Relaxed structures: ZrGe3O8

Biaxial strain was applied to ZrGe3O8 in the (100) plane. Positive strain is tensile. Indices refer to the conventional cell of the ordered crystal (C222). The atoms and the rest of the lattice relaxed, so that the only stress is the imposed one.

ZrGe3O8 (C222), -1% biaxial strain in the (100) plane, relaxed in PBEsol (VASP):
{"group": "C222", "cell": {"a": 5.4, "b": 9.496, "c": 5.308}, "sites": [["Ge", "2c", 0, 0.5, 0.5], ["Ge", "4k", 0.25, 0.25, 0.2581], ["O", "4g", 0, 0.2186, 0], ["O", "4h", 0, 0.292, 0.5], ["O", "8l", 0.2409, 0.4491, 0.2635], ["Zr", "2a", 0, 0, 0]]}

ZrGe3O8 (C222), -2% biaxial strain in the (100) plane, relaxed in PBEsol (VASP):
{"group": "C222", "cell": {"a": 5.456, "b": 9.401, "c": 5.254}, "sites": [["Ge", "2c", 0, 0.5, 0.5], ["Ge", "4k", 0.25, 0.25, 0.258], ["O", "4g", 0, 0.2202, 0], ["O", "4h", 0, 0.2913, 0.5], ["O", "8l", 0.2407, 0.4501, 0.2632], ["Zr", "2a", 0, 0, 0]]}

ZrGe3O8 (C222), -3% biaxial strain in the (100) plane, relaxed in PBEsol (VASP):
{"group": "C222", "cell": {"a": 5.513, "b": 9.305, "c": 5.201}, "sites": [["Ge", "2c", 0, 0.5, 0.5], ["Ge", "4k", 0.25, 0.25, 0.2578], ["O", "4g", 0, 0.2218, 0], ["O", "4h", 0, 0.2905, 0.5], ["O", "8l", 0.2404, 0.4513, 0.2629], ["Zr", "2a", 0, 0, 0]]}

ZrGe3O8 (C222), -3% biaxial strain in the (100) plane, other dimensions held, relaxed in PBEsol (VASP):
{"group": "C222", "cell": {"a": 5.345, "b": 9.305, "c": 5.201}, "sites": [["Ge", "2c", 0, 0.5, 0.5], ["Ge", "4k", 0.25, 0.25, 0.2576], ["O", "4g", 0, 0.2222, 0], ["O", "4h", 0, 0.2893, 0.5], ["O", "8l", 0.2402, 0.4513, 0.2637], ["Zr", "2a", 0, 0, 0]]}
